Relaxed structures: SrCa2O3

In SrCa2O3, one Ca atom in 8 was replaced by Y or In. All runs used one cell of 24 atoms, in which the atoms and the lattice relaxed.

Y substituting for Ca in SrCa2O3 (P-3m1), 1 in 8, relaxed in r2SCAN (VASP):
{"group": "P3m1", "cell": {"a": 6.942, "c": 8.57}, "sites": [["Ca", "1c", "2/3", "1/3", 0.6609], ["Ca", "3d", 0.1677, 0.3354, 0.6627], ["Ca", "3d", 0.5001, 0.0002, 0.3396], ["O", "1a", 0, 0, 0.8183], ["O", "1b", "1/3", "2/3", 0.4993], ["O", "1c", "2/3", "1/3", 0.1823], ["O", "3d", 0.1612, 0.3225, 0.1874], ["O", "3d", 0.3228, 0.1614, 0.4945], ["O", "3d", 0.5001, 0.0003, 0.8175], ["Sr", "1b", "1/3", "2/3", 0.0011], ["Sr", "3d", 0.3346, 0.1673, 0.9978], ["Y", "1a", 0, 0, 0.3394]]}

Y substituting for Ca in SrCa2O3 (P-3m1), 1 in 8, relaxed in PBEsol (VASP):
{"group": "P3m1", "cell": {"a": 6.895, "c": 8.508}, "sites": [["Ca", "1c", "2/3", "1/3", 0.6611], ["Ca", "3d", 0.1677, 0.3354, 0.6626], ["Ca", "3d", 0.5001, 0.0002, 0.3396], ["O", "1a", 0, 0, 0.8183], ["O", "1b", "1/3", "2/3", 0.4993], ["O", "1c", "2/3", "1/3", 0.1823], ["O", "3d", 0.1613, 0.3226, 0.1873], ["O", "3d", 0.3229, 0.1614, 0.4945], ["O", "3d", 0.5001, 0.0002, 0.8175], ["Sr", "1b", "1/3", "2/3", 0.0009], ["Sr", "3d", 0.3345, 0.1673, 0.9979], ["Y", "1a", 0, 0, 0.3396]]}

In substituting for Ca in SrCa2O3 (P-3m1), 1 in 8, spin-polarized, relaxed in r2SCAN (VASP):
{"group": "P3m1", "cell": {"a": 6.993, "c": 8.564}, "sites": [["Ca", "1c", "2/3", "1/3", 0.6633], ["Ca", "3d", 0, 0.5, 0.34], ["Ca", "3d", 0.1662, 0.3324, 0.6591], ["In", "1a", 0, 0, 0.3391], ["O", "1a", 0, 0, 0.82], ["O", "1b", "1/3", "2/3", 0.5], ["O", "1c", "2/3", "1/3", 0.18], ["O", "3d", 0.1705, 0.3409, 0.177], ["O", "3d", 0.341, 0.1705, 0.5034], ["O", "3d", 0.5002, 0.0004, 0.8204], ["Sr", "1b", "1/3", "2/3", 0.9958], ["Sr", "3d", 0.3329, 0.1664, 0.0007]]}

In substituting for Ca in SrCa2O3 (P-3m1), 1 in 8, spin-polarized, relaxed in PBEsol (VASP) (doubtful):
{"group": "P3m1", "cell": {"a": 6.948, "c": 8.505}, "sites": [["Ca", "1c", "2/3", "1/3", 0.6641], ["Ca", "3d", 0, 0.5, 0.34], ["Ca", "3d", 0.1661, 0.3323, 0.6589], ["In", "1a", 0, 0, 0.3391], ["O", "1a", 0, 0, 0.8199], ["O", "1b", "1/3", "2/3", 0.5005], ["O", "1c", "2/3", "1/3", 0.1796], ["O", "3d", 0.1708, 0.3417, 0.1774], ["O", "3d", 0.3413, 0.1707, 0.5029], ["O", "3d", 0.5003, 0.0005, 0.8204], ["Sr", "1b", "1/3", "2/3", 0.9949], ["Sr", "3d", 0.3328, 0.1664, 0.001]]}
